Crystal record: AgAu3Al4O8 (Imm2)

This crystal was built from AgAlO2 (P63/mmc) by replacing 75% of the Ag by Au in an ordered pattern.

Method
VASP relaxed the cell in r2SCAN, with PBE PAW potentials (O, Al, Ag, Au), a 520 eV cutoff, Gaussian smearing of 0.02 eV. That geometry also served for the hybrid HSE06 (VASP). A copy was also relaxed with PBEsol (VASP).

Computing times, on virtual CPUs of a shared Intel Xeon server
Method | k-points | One run
r2SCAN (VASP) | 8×8×8 | 2.5 min on 8 CPUs
PBEsol (VASP) | 8×8×8 | 4.3 min on 2 CPUs
revTPSS (VASP) | 8×8×8 | 18 min on 2 CPUs
HLE17 (VASP) | 8×8×8 | 10 min on 2 CPUs
HSE06 (VASP) | 5×5×5 | 47 min on 16 CPUs
One run is the wall time to compute the 16-atom cell from scratch, at fixed geometry with those k-points, plus any analysis of its bands, orbitals and charges, which differs between methods.

Properties
Band gap (eV): r2SCAN gives 0.99, HSE06 gives 1.79, PBEsol gives 0.73
Formation energy (eV/atom): r2SCAN gives −2.167, PBEsol gives −2.006
Volume per atom (Å³): r2SCAN gives 11.10, PBEsol gives 11.04
Harmonic-mean electron mass (m_e): r2SCAN gives 0.601, PBEsol gives 0.602

In r2SCAN the gap is direct in this ordered cell; the valence edge is mainly Au d.

Stability
At 0 K, the machine-learned potential SevenNet-l3i5 finds no imaginary vibration in a supercell of 64 atoms. Its r2SCAN energy of mixing from AgAlO2 and AuAlO2 in the P63/mmc structure is −9 meV/atom.

Structure
data_AgAu3Al4O8
_symmetry_space_group_name_H-M 'Imm2'
_symmetry_Int_Tables_number 44
_cell_length_a 2.895
_cell_length_b 24.475
_cell_length_c 5.011
_cell_angle_alpha 90
_cell_angle_beta 90
_cell_angle_gamma 90
loop_
_atom_site_label
_atom_site_fract_x
_atom_site_fract_y
_atom_site_fract_z
O1 0 0.164 0.664
O2 0 0.3369 0.6692
O3 0 0.0852 0.3339
O4 0 0.4126 0.3327
Al1 0 0.1249 0.9977
Al2 0 0.3748 0.0021
Au1 0 0.2504 0.6666
Au2 0 0 0.3338
Ag1 0 0.5 0.3336

Al has 6 O at 1.90 to 1.95 Å.